Relaxed structures: La2YAl3O9

Hydrostatic pressure was applied to La2YAl3O9. The atoms and the lattice relaxed at each pressure.

La2YAl3O9 (Cmmm), at 3 GPa, relaxed in PBEsol (VASP):
{"group": "Cmmm", "cell": {"a": 5.269, "b": 15.79, "c": 3.722}, "sites": [["Al", "2b", 0, 0.5, 0], ["Al", "4i", 0, 0.1653, 0], ["La", "4j", 0, 0.3347, 0.5], ["O", "2c", 0, 0.5, 0.5], ["O", "4e", 0.25, 0.25, 0], ["O", "4j", 0, 0.1629, 0.5], ["O", "8p", 0.2461, 0.0813, 0], ["Y", "2d", 0, 0, 0.5]]}

La2YAl3O9 (Cmmm), at 6 GPa, relaxed in PBEsol (VASP):
{"group": "Cmmm", "cell": {"a": 5.246, "b": 15.722, "c": 3.706}, "sites": [["Al", "2b", 0, 0.5, 0], ["Al", "4i", 0, 0.1653, 0], ["La", "4j", 0, 0.3347, 0.5], ["O", "2c", 0, 0.5, 0.5], ["O", "4e", 0.25, 0.25, 0], ["O", "4j", 0, 0.1629, 0.5], ["O", "8p", 0.2459, 0.0813, 0], ["Y", "2d", 0, 0, 0.5]]}

La2YAl3O9 (Cmmm), at 12 GPa, relaxed in PBEsol (VASP):
{"group": "Cmmm", "cell": {"a": 5.204, "b": 15.596, "c": 3.676}, "sites": [["Al", "2b", 0, 0.5, 0], ["Al", "4i", 0, 0.1654, 0], ["La", "4j", 0, 0.3346, 0.5], ["O", "2c", 0, 0.5, 0.5], ["O", "4e", 0.25, 0.25, 0], ["O", "4j", 0, 0.163, 0.5], ["O", "8p", 0.2457, 0.0812, 0], ["Y", "2d", 0, 0, 0.5]]}
